Relaxed structures: NiGa2O4

A uniaxial stress strained NiGa2O4 along [0001]. Positive strain is tensile. Indices refer to the conventional cell of the ordered crystal (R3m). On the cubic axes of the simpler crystal in which Ni and Ga aren't told apart, [0001] is of the type <111>. The atoms and the rest of the lattice relaxed, so that the only stress is the imposed one.

NiGa2O4 (R3m), spin-polarized, relaxed in PBE (VASP):
{"group": "R3m", "cell": {"a": 5.942, "c": 14.572}, "sites": [["Ga", "3a", 0, 0, 0.7536], ["Ga", "9b", 0.0053, 0.5027, 0.8754], ["Ni", "3a", 0, 0, 0.3717], ["Ni", "3a", 0, 0, 0.9972], ["O", "3a", 0, 0, 0.1357], ["O", "3a", 0, 0, 0.6194], ["O", "9b", 0.0186, 0.5093, 0.13], ["O", "9b", 0.1784, 0.3568, 0.9521]]}

NiGa2O4 (R3m), +0.75% uniaxial strain along [0001], spin-polarized, relaxed in PBE (VASP):
{"group": "R3m", "cell": {"a": 5.93, "c": 14.681}, "sites": [["Ga", "3a", 0, 0, 0.2468], ["Ga", "9b", 0.1693, 0.3386, 0.4579], ["Ni", "3a", 0, 0, 0.0022], ["Ni", "3a", 0, 0, 0.6285], ["O", "3a", 0, 0, 0.3806], ["O", "3a", 0, 0, 0.864], ["O", "9b", 0.0233, 0.5117, 0.3813], ["O", "9b", 0.176, 0.3521, 0.2034]]}

NiGa2O4 (R3m), +1.5% uniaxial strain along [0001], spin-polarized, relaxed in PBE (VASP):
{"group": "R3m", "cell": {"a": 5.919, "c": 14.79}, "sites": [["Ga", "3a", 0, 0, 0.2473], ["Ga", "9b", 0.1693, 0.3385, 0.4579], ["Ni", "3a", 0, 0, 0.0016], ["Ni", "3a", 0, 0, 0.6286], ["O", "3a", 0, 0, 0.3806], ["O", "3a", 0, 0, 0.8639], ["O", "9b", 0.0233, 0.5116, 0.3814], ["O", "9b", 0.1761, 0.3522, 0.2034]]}

NiGa2O4 (R3m), +2.25% uniaxial strain along [0001], spin-polarized, relaxed in PBE (VASP):
{"group": "R3m", "cell": {"a": 5.908, "c": 14.9}, "sites": [["Ga", "3a", 0, 0, 0.2476], ["Ga", "9b", 0.1692, 0.3385, 0.4579], ["Ni", "3a", 0, 0, 0.0011], ["Ni", "3a", 0, 0, 0.6287], ["O", "3a", 0, 0, 0.3807], ["O", "3a", 0, 0, 0.8636], ["O", "9b", 0.0232, 0.5116, 0.3815], ["O", "9b", 0.1762, 0.3524, 0.2034]]}

NiGa2O4 (R3m), +2.25% uniaxial strain along [0001], other dimensions held, spin-polarized, relaxed in PBE (VASP):
{"group": "R3m", "cell": {"a": 5.942, "c": 14.9}, "sites": [["Ga", "3a", 0, 0, 0.7524], ["Ga", "9b", 0.0053, 0.5026, 0.8753], ["Ni", "3a", 0, 0, 0.3707], ["Ni", "3a", 0, 0, 0.9991], ["O", "3a", 0, 0, 0.1365], ["O", "3a", 0, 0, 0.6189], ["O", "9b", 0.0203, 0.5102, 0.1295], ["O", "9b", 0.1796, 0.3591, 0.9526]]}
